Relaxed structures: SbTeSe

In SbTeSe, one Sb atom in 12 was replaced by C, Ge or Pb. All runs used one cell of 36 atoms, in which the atoms and the lattice relaxed.

SbTeSe (C2/m), relaxed in r2SCAN:
{"group": "C2/m", "cell": {"a": 14.458, "b": 4.223, "c": 6.897, "beta": 114.52}, "sites": [["Sb", "4i", 0.2295, 0, 0.2446], ["Se", "4i", 0.1372, 0, 0.4909], ["Te", "4i", 0.0837, 0.5, 0.9493]]}

SbTeSe (C2/m), relaxed in PBEsol:
{"group": "C2/m", "cell": {"a": 13.822, "b": 4.089, "c": 6.796, "beta": 115.1}, "sites": [["Sb", "4i", 0.2356, 0, 0.2459], ["Se", "4i", 0.1257, 0, 0.4782], ["Te", "4i", 0.0857, 0.5, 0.934]]}

SbTeSe (C2/m), relaxed in HSE06:
{"group": "C2/m", "cell": {"a": 14.446, "b": 4.206, "c": 6.912, "beta": 115.06}, "sites": [["Sb", "4i", 0.2294, 0, 0.2455], ["Se", "4i", 0.1376, 0, 0.4885], ["Te", "4i", 0.0831, 0.5, 0.9512]]}

C substituting for Sb in SbTeSe (C2/m), 1 in 12, relaxed in r2SCAN:
36
Lattice="4.3284 6.2702 6.3218 -4.3284 6.2702 -6.3218 -10.1379 -6.2702 6.1526" pbc="T T T"
Se -3.656 6.27 -3.539
Sb -9.801 2.067 -1.592
Sb -2.465 4.167 -1.591
Sb -2.465 8.374 -1.591
Te -5.828 4.205 -0.401
Te -8.552 4.194 0.214
Te -1.237 6.27 0.218
Te -8.562 0 0.257
Te -1.553 2.13 0.353
Te -1.553 10.411 0.353
C -13.128 0 0.899
Sb -4.603 2.111 1.509
Sb -4.601 6.27 1.465
Se -6.708 -2.058 3.029
Se -6.708 2.058 3.029
Se 0.604 4.197 3.049
Se -6.634 6.27 3.021
Se 0.604 8.344 3.049
Se -10.525 -2.261 3.112
Se -3.47 0 3.129
Se -10.525 2.261 3.112
Se -3.437 4.132 3.157
Se -3.437 8.408 3.157
Sb -5.587 0 4.608
Sb -5.473 4.203 4.729
Sb 1.579 6.27 4.7
Te -8.673 0 5.801
Te -1.5 2.066 5.921
Te -1.537 6.27 5.906
Te -8.754 -4.517 6.087
Te -8.754 4.517 6.087
Te -4.223 2.077 6.535
Sb -0.275 4.159 7.831
Sb -7.338 -2.147 7.854
Sb -7.338 2.147 7.854
Se -6.366 0 9.435

C substituting for Sb in SbTeSe (C2/m), 1 in 12, relaxed in PBEsol:
36
Lattice="4.0036 6.2159 5.7574 -4.0036 6.2159 -5.7574 -9.9594 -6.2159 6.0021" pbc="T T T"
Se -3.411 6.216 -3.454
Sb -2.479 4.085 -1.463
Sb -2.479 8.347 -1.463
Sb -9.408 2.069 -1.059
Te -5.482 4.244 -0.372
Te -1.646 2.027 0.465
Te -1.178 6.216 0.481
Te -1.646 10.405 0.465
Te -8.222 4.183 0.791
C -12.53 0 0.908
Te -8.257 0 0.962
Sb -4.279 6.216 1.491
Sb -4.486 2.113 1.574
Se 0.303 3.97 2.665
Se 0.303 8.462 2.665
Se -6.406 6.216 3.008
Se -3.373 0 3.135
Se -10.188 -2.325 3.171
Se -6.698 -2.187 3.165
Se -6.698 2.187 3.165
Se -10.188 2.325 3.171
Se -3.217 4.014 3.16
Se -3.217 8.418 3.16
Sb 1.285 6.216 4.375
Sb -5.404 4.147 4.698
Sb -5.425 0 4.752
Te -8.712 0 5.172
Te -1.478 1.972 5.386
Te -1.815 6.216 5.411
Te -8.441 -4.471 5.52
Te -8.441 4.471 5.52
Te -4.218 2.033 6.549
Sb -7.384 -2.135 7.307
Sb -7.384 2.135 7.307
Sb -0.483 4.103 7.331
Se -6.486 0 8.92

C substituting for Sb in SbTeSe (C2/m), 1 in 12, relaxed in HSE06:
36
Lattice="4.3117 6.2698 6.3479 -4.3117 6.2698 -6.3479 -10.1481 -6.2698 6.2118" pbc="T T T"
Se -3.691 6.27 -3.476
Sb -9.778 2.072 -1.606
Sb -2.43 4.185 -1.585
Sb -2.43 8.355 -1.585
Te -5.855 4.189 -0.352
Te -8.544 0 0.193
Te -8.554 4.191 0.191
Te -1.204 6.27 0.18
Te -1.498 2.146 0.328
Te -1.498 10.394 0.328
C -13.176 0 1.028
Sb -4.595 2.105 1.529
Sb -4.651 6.27 1.466
Se -6.692 -2.037 3.005
Se -6.692 2.037 3.005
Se -6.639 6.27 3.037
Se 0.614 4.225 3.061
Se 0.614 8.315 3.061
Se -10.527 -2.263 3.164
Se -3.483 0 3.156
Se -10.527 2.263 3.164
Se -3.465 4.119 3.173
Se -3.465 8.421 3.173
Sb -5.62 0 4.576
Sb -5.466 4.198 4.742
Sb 1.543 6.27 4.681
Te -8.668 0 5.857
Te -1.543 2.081 5.996
Te -1.548 6.27 5.951
Te -8.806 -4.526 6.246
Te -8.806 4.526 6.246
Te -4.242 2.079 6.539
Sb -0.283 4.165 7.877
Sb -7.335 -2.134 7.965
Sb -7.335 2.134 7.965
Se -6.391 0 9.534

Ge substituting for Sb in SbTeSe (C2/m), 1 in 12, relaxed in r2SCAN:
36
Lattice="4.2674 6.2544 6.3355 -4.2674 6.2544 -6.3355 -10.0323 -6.2544 6.2628" pbc="T T T"
Se -3.714 6.254 -3.279
Sb -9.774 2.083 -1.619
Sb -2.612 4.219 -1.622
Sb -2.612 8.29 -1.622
Te -5.787 4.178 -0.36
Te -8.589 0 0.301
Te -1.327 2.113 0.296
Te -8.517 4.163 0.263
Te -1.35 6.254 0.341
Te -1.327 10.396 0.296
Sb -4.58 2.077 1.514
Sb -4.535 6.254 1.549
Ge -11.708 0 1.602
Se -6.647 -2.089 3.035
Se -6.647 2.089 3.035
Se -6.638 6.254 3.028
Se -10.555 -1.977 3.147
Se -10.555 1.977 3.147
Se 0.542 4.119 3.091
Se 0.542 8.389 3.091
Se -3.412 0 3.209
Se -3.417 4.176 3.217
Se -3.417 8.332 3.217
Sb -5.484 0 4.718
Sb -5.507 4.171 4.716
Sb 1.743 6.254 4.804
Te -8.626 -4.26 6.009
Te -8.661 0 5.99
Te -1.52 2.077 5.975
Te -8.626 4.26 6.009
Te -1.588 6.254 5.999
Te -4.249 2.092 6.598
Sb -7.424 -2.142 7.837
Sb -7.424 2.142 7.837
Sb -0.313 4.177 7.85
Se -6.266 0 9.512

Ge substituting for Sb in SbTeSe (C2/m), 1 in 12, relaxed in PBEsol:
36
Lattice="4.0348 6.0536 6.1222 -4.0348 6.0536 -6.1222 -9.7118 -6.0536 6.2042" pbc="T T T"
Se -3.583 6.054 -3.245
Sb -2.527 4.069 -1.53
Sb -2.527 8.038 -1.53
Sb -9.432 2.016 -1.444
Te -5.491 4.05 -0.406
Te -1.36 2.026 0.417
Te -1.36 6.054 0.44
Te -1.36 10.081 0.417
Te -8.36 0 0.54
Te -8.246 4.037 0.474
Sb -4.349 2.012 1.518
Sb -4.323 6.054 1.545
Ge -11.174 0 1.637
Se 0.353 4.012 2.93
Se 0.353 8.095 2.93
Se -6.532 -2.026 2.97
Se -6.532 2.026 2.97
Se -6.531 6.054 2.969
Se -10.064 -1.943 3.221
Se -3.187 0 3.217
Se -10.064 1.943 3.221
Se -3.195 4.04 3.246
Se -3.195 8.067 3.246
Sb 1.483 6.054 4.631
Sb -5.374 0 4.664
Sb -5.397 4.038 4.678
Te -1.456 2.003 5.716
Te -8.307 -4.148 5.847
Te -8.324 0 5.776
Te -8.307 4.148 5.847
Te -1.54 6.054 5.757
Te -4.211 2.016 6.596
Sb -0.314 4.042 7.64
Sb -7.168 -2.06 7.691
Sb -7.168 2.06 7.691
Se -6.046 0 9.388

Ge substituting for Sb in SbTeSe (C2/m), 1 in 12, relaxed in HSE06:
36
Lattice="4.2291 6.259 6.2925 -4.2291 6.259 -6.2925 -10.086 -6.259 6.317" pbc="T T T"
Se -3.747 6.259 -3.223
Sb -2.616 4.225 -1.619
Sb -2.616 8.293 -1.619
Sb -9.752 2.086 -1.549
Te -5.803 4.177 -0.289
Te -8.558 0 0.338
Te -1.296 2.117 0.273
Te -8.496 4.162 0.313
Te -1.296 10.401 0.273
Te -1.345 6.259 0.356
Sb -4.592 2.078 1.56
Sb -4.544 6.259 1.596
Ge -11.81 0 1.723
Se -6.641 -2.093 3.07
Se -6.641 2.093 3.07
Se 0.537 4.094 3.058
Se -6.634 6.259 3.059
Se 0.537 8.424 3.058
Se -10.631 -1.912 3.196
Se -10.631 1.912 3.196
Se -3.447 0 3.255
Se -3.45 4.181 3.255
Se -3.45 8.337 3.255
Sb -5.522 4.173 4.743
Sb -5.498 0 4.757
Sb 1.754 6.259 4.794
Te -8.69 -4.243 6.022
Te -1.574 2.082 6.004
Te -8.69 4.243 6.022
Te -1.638 6.259 6.027
Te -8.745 0 6.054
Te -4.267 2.097 6.606
Sb -7.516 -2.136 7.847
Sb -7.516 2.136 7.847
Sb -0.363 4.181 7.853
Se -6.36 0 9.525

Pb substituting for Sb in SbTeSe (C2/m), 1 in 12, relaxed in r2SCAN:
36
Lattice="4.2968 6.2956 6.3617 -4.2968 6.2956 -6.3617 -10.0891 -6.2956 6.2854" pbc="T T T"
Se -3.805 6.296 -3.18
Sb -9.787 2.101 -1.62
Sb -2.663 4.24 -1.642
Sb -2.663 8.351 -1.642
Te -5.833 4.184 -0.315
Te -8.52 0 0.229
Te -1.347 2.089 0.329
Te -8.571 4.19 0.276
Te -1.367 6.296 0.297
Te -1.347 10.502 0.329
Pb -11.692 0 1.405
Sb -4.576 2.092 1.549
Sb -4.599 6.296 1.537
Se -6.649 -2.08 3.057
Se -6.649 2.08 3.057
Se 0.524 4.17 3.108
Se -6.656 6.296 3.063
Se 0.524 8.421 3.108
Se -10.619 -2.186 3.228
Se -10.619 2.186 3.228
Se -3.43 4.189 3.221
Se -3.43 8.403 3.221
Se -3.43 0 3.25
Sb -5.515 0 4.743
Sb -5.49 4.195 4.742
Sb 1.754 6.296 4.843
Te -8.763 -4.083 5.897
Te -8.763 4.083 5.897
Te -8.739 0 6.013
Te -1.536 2.111 6.046
Te -1.49 6.296 5.996
Te -4.274 2.106 6.637
Sb -7.49 -2.127 7.888
Sb -7.49 2.127 7.888
Sb -0.28 4.204 7.911
Se -6.327 0 9.544

Pb substituting for Sb in SbTeSe (C2/m), 1 in 12, relaxed in PBEsol:
36
Lattice="4.0462 6.1138 6.139 -4.0462 6.1138 -6.139 -9.7604 -6.1138 6.2406" pbc="T T T"
Se -3.765 6.114 -3.113
Sb -2.564 4.102 -1.523
Sb -2.564 8.125 -1.523
Sb -9.445 2.038 -1.444
Te -5.528 4.067 -0.35
Te -1.348 2.04 0.443
Te -1.365 6.114 0.434
Te -1.348 10.187 0.443
Te -8.243 0 0.451
Te -8.285 4.068 0.488
Pb -11.277 0 1.492
Sb -4.354 6.114 1.547
Sb -4.348 2.032 1.551
Se -6.532 -2.021 2.989
Se -6.532 2.021 2.989
Se 0.369 4.066 2.964
Se -6.531 6.114 2.994
Se 0.369 8.162 2.964
Se -10.117 -2.071 3.318
Se -3.217 0 3.281
Se -10.117 2.071 3.318
Se -3.222 4.057 3.25
Se -3.222 8.17 3.25
Sb -5.41 0 4.702
Sb -5.399 4.076 4.695
Sb 1.535 6.114 4.676
Te -8.434 -3.946 5.715
Te -8.434 3.946 5.715
Te -1.452 6.114 5.737
Te -8.39 0 5.846
Te -1.482 2.046 5.789
Te -4.239 2.045 6.627
Sb -0.302 4.082 7.69
Sb -7.209 -2.052 7.75
Sb -7.209 2.052 7.75
Se -6.074 0 9.422

Pb substituting for Sb in SbTeSe (C2/m), 1 in 12, relaxed in HSE06:
36
Lattice="4.2375 6.2896 6.3434 -4.2375 6.2896 -6.3434 -10.1262 -6.2896 6.3863" pbc="T T T"
Se -3.807 6.29 -3.19
Sb -2.679 4.265 -1.667
Sb -2.679 8.315 -1.667
Sb -9.758 2.102 -1.574
Te -5.835 4.181 -0.256
Te -8.51 0 0.259
Te -1.313 2.133 0.326
Te -8.54 4.183 0.303
Te -1.346 6.29 0.316
Te -1.313 10.447 0.326
Pb -11.76 0 1.486
Sb -4.59 2.089 1.588
Sb -4.599 6.29 1.597
Se -6.649 -2.081 3.084
Se -6.649 2.081 3.084
Se 0.52 4.126 3.124
Se -6.659 6.29 3.093
Se 0.52 8.453 3.124
Se -10.65 -2.123 3.348
Se -3.466 0 3.29
Se -10.65 2.123 3.348
Se -3.468 4.188 3.265
Se -3.468 8.391 3.265
Sb -5.543 0 4.763
Sb -5.52 4.187 4.77
Sb 1.8 6.29 4.937
Te -8.798 -4.025 5.985
Te -8.798 4.025 5.985
Te -1.57 6.29 6.047
Te -1.598 2.108 6.087
Te -8.788 0 6.18
Te -4.303 2.107 6.646
Sb -0.352 4.201 7.931
Sb -7.534 -2.128 8.034
Sb -7.534 2.128 8.034
Se -6.388 0 9.685
